Relaxed structures: Co8Si3Ge

Biaxial strain was applied to Co8Si3Ge in the (001) plane. Positive strain is tensile. Indices refer to the conventional cell of the ordered crystal (Pm). The atoms and the rest of the lattice relaxed, so that the only stress is the imposed one.

Co8Si3Ge (Pm), +0.5% biaxial strain in the (001) plane, spin-polarized, relaxed in PBE:
{"group": "Pm", "cell": {"a": 4.955, "b": 3.755, "c": 7.058, "beta": 90.17}, "sites": [["Co", "1a", 0.3214, 0, 0.9369], ["Co", "1a", 0.4651, 0, 0.2843], ["Co", "1a", 0.8286, 0, 0.5593], ["Co", "1a", 0.9678, 0, 0.2208], ["Co", "1b", 0.0409, 0.5, 0.7791], ["Co", "1b", 0.1732, 0.5, 0.435], ["Co", "1b", 0.5334, 0.5, 0.7127], ["Co", "1b", 0.668, 0.5, 0.0709], ["Ge", "1a", 0.7955, 0, 0.8943], ["Si", "1a", 0.2952, 0, 0.6044], ["Si", "1b", 0.2056, 0.5, 0.1069], ["Si", "1b", 0.7052, 0.5, 0.3953]]}

Co8Si3Ge (Pm), +1% biaxial strain in the (001) plane, spin-polarized, relaxed in PBE:
{"group": "Pm", "cell": {"a": 4.98, "b": 3.774, "c": 7.029, "beta": 90.17}, "sites": [["Co", "1a", 0.3215, 0, 0.9367], ["Co", "1a", 0.4663, 0, 0.2846], ["Co", "1a", 0.8288, 0, 0.5594], ["Co", "1a", 0.9692, 0, 0.2205], ["Co", "1b", 0.0397, 0.5, 0.7796], ["Co", "1b", 0.1729, 0.5, 0.4349], ["Co", "1b", 0.532, 0.5, 0.7125], ["Co", "1b", 0.6679, 0.5, 0.0709], ["Ge", "1a", 0.7944, 0, 0.8948], ["Si", "1a", 0.2938, 0, 0.6039], ["Si", "1b", 0.2071, 0.5, 0.1062], ["Si", "1b", 0.7066, 0.5, 0.3959]]}

Co8Si3Ge (Pm), +1.5% biaxial strain in the (001) plane, spin-polarized, relaxed in PBE:
{"group": "Pm", "cell": {"a": 5.005, "b": 3.792, "c": 7.001, "beta": 90.17}, "sites": [["Co", "1a", 0.3217, 0, 0.9364], ["Co", "1a", 0.4674, 0, 0.285], ["Co", "1a", 0.829, 0, 0.5595], ["Co", "1a", 0.9705, 0, 0.2203], ["Co", "1b", 0.0384, 0.5, 0.7802], ["Co", "1b", 0.1726, 0.5, 0.4347], ["Co", "1b", 0.5306, 0.5, 0.7122], ["Co", "1b", 0.6677, 0.5, 0.0709], ["Ge", "1a", 0.7933, 0, 0.8954], ["Si", "1a", 0.2923, 0, 0.6034], ["Si", "1b", 0.2085, 0.5, 0.1055], ["Si", "1b", 0.7079, 0.5, 0.3965]]}

Co8Si3Ge (Pm), +1.5% biaxial strain in the (001) plane, other dimensions held, spin-polarized, relaxed in PBE:
{"group": "Pm", "cell": {"a": 5.005, "b": 3.792, "c": 7.088, "beta": 90.17}, "sites": [["Co", "1a", 0.3213, 0, 0.9374], ["Co", "1a", 0.4666, 0, 0.285], ["Co", "1a", 0.8288, 0, 0.5587], ["Co", "1a", 0.9695, 0, 0.2203], ["Co", "1b", 0.0395, 0.5, 0.7798], ["Co", "1b", 0.1728, 0.5, 0.4355], ["Co", "1b", 0.5316, 0.5, 0.7117], ["Co", "1b", 0.668, 0.5, 0.0705], ["Ge", "1a", 0.7936, 0, 0.8942], ["Si", "1a", 0.2928, 0, 0.6046], ["Si", "1b", 0.2081, 0.5, 0.1071], ["Si", "1b", 0.7074, 0.5, 0.3951]]}
